NdCo4Si2 (P42/mnm)

The starting structure is that of LuFe4Ge2 (P42/mnm), with Lu replaced by Nd, Fe replaced by Co, and Ge replaced by Si.

VASP relaxed the atoms and the lattice in PBE, with PBE PAW potentials (Si, Co, Nd_3), a 520 eV cutoff, Gaussian smearing of 0.1 eV and 4×4×7 k-points along the computed cell's own vectors. The spins are collinear and spin–orbit coupling is left out, so no moment has an orbital part. An atom's moment is the part within a sphere round it, so the atoms' moments needn't add up to the cell's. In a test, a search of spin orders like the one below ended with antiparallel spins for three in four known antiferromagnets, and with parallel ones for seven in eight ferromagnets.

Computing times, on virtual CPUs of a shared Intel Xeon server
Method | k-points | Work | Runs | Total CPU time
PBE (VASP) | 4×4×7 | 1 cell of 14 atoms, relaxed | 5 | 4.5 h
A total includes any relaxation, mostly from another method's geometry, and further runs for band edges, spin states, other properties or references, whose cells and meshes can differ.

The 4f electrons of Nd are frozen in the core, as in Nd³⁺, so no computed moment includes theirs. By Hund's rules the free ion has 3.27 μB, from spin and orbit together, and a crystal's field can lower that. The PBE formation energy is against the pure elements, each relaxed by the same method, and has no fitted corrections. In a test on known compounds, such values lay typically 0.05 eV per atom from measured enthalpies, and over 0.18 in one case of ten. It doesn't show whether the crystal is stable against other compounds.

Net spin moment of the 14-atom cell, without the 4f electrons of Nd: PBE gives 0.03 μB
Formation energy: PBE gives −0.464 eV/atom
Volume: PBE gives 13.64 Å³ per atom

In PBE the state given has no atom with a moment of 0.1 μB or more, and no gap or one of under 0.1 eV. Its spins started with sizes of 2.5 μB on Co. The crystal was first relaxed from a start with parallel spins, and two other patterns of signs were then tried at that geometry. The first state is the one given. The nearest other had antiparallel spins that cancel, and lay within 1 meV per atom of Co of it, above or below. So small a difference leaves the true order open. The relaxation kept the symmetry of the atoms and their starting spins. Any distortions of under 0.02 Å were then averaged out.

The crystal is tetragonal, P42/mnm (No. 136), with a = 7.264 Å, c = 3.618 Å. These and the sites are of the conventional cell, and the computed one has 14 atoms.

Element | Site | Position | Spin moment in PBE, without the 4f electrons of Nd (μB)
Si | 4g | 0.2257, 0.7743, 0 | 0.00
Co | 8i | 0.0790, 0.3500, 0 | 0.00
Nd | 2b | 0, 0, 1/2 | 0.00